Relaxed structures: NbGeO4

In NbGeO4, every Ge atom was replaced by Ru, Sn or W. Each began in the structure of NbGeO4, and the atoms and the lattice relaxed within its symmetry.

NbRuO4 (Cmmm), unstable to distortion according to a learned potential, relaxed in r2SCAN (VASP):
{"group": "Cmmm", "cell": {"a": 6.508, "b": 6.606, "c": 3.126}, "sites": [["Nb", "2a", 0, 0, 0], ["O", "4g", 0.195, 0.5, 0], ["O", "4j", 0, 0.1925, 0.5], ["Ru", "2c", 0, 0.5, 0.5]]}

NbSnO4 (Cmmm), unstable to distortion according to a learned potential, relaxed in r2SCAN (VASP):
{"group": "Cmmm", "cell": {"a": 6.778, "b": 6.899, "c": 3.103}, "sites": [["Nb", "2a", 0, 0, 0], ["O", "4g", 0.2042, 0.5, 0], ["O", "4j", 0, 0.2011, 0.5], ["Sn", "2c", 0, 0.5, 0.5]]}

NbWO4 (Cmmm), unstable to distortion according to a learned potential, relaxed in r2SCAN (VASP):
{"group": "Cmmm", "cell": {"a": 7.01, "b": 7.061, "c": 2.775}, "sites": [["Nb", "2a", 0, 0, 0], ["O", "4h", 0.2214, 0, 0.5], ["O", "4i", 0, 0.2875, 0], ["W", "2c", 0, 0.5, 0.5]]}

NbRuO4 (Cmmm), held on the lattice of NbGeO4, spin-polarized, relaxed in r2SCAN (VASP):
{"group": "Cmmm", "cell": {"a": 6.546, "b": 6.655, "c": 2.907}, "sites": [["Nb", "2a", 0, 0, 0], ["O", "4g", 0.2032, 0.5, 0], ["O", "4j", 0, 0.2008, 0.5], ["Ru", "2c", 0, 0.5, 0.5]]}

NbRuO4 (Cmmm), held on the lattice of NbGeO4, spin-polarized, relaxed in PBEsol (VASP):
{"group": "Cmmm", "cell": {"a": 6.544, "b": 6.656, "c": 2.907}, "sites": [["Nb", "2a", 0, 0, 0], ["O", "4g", 0.2017, 0.5, 0], ["O", "4j", 0, 0.2032, 0.5], ["Ru", "2c", 0, 0.5, 0.5]]}
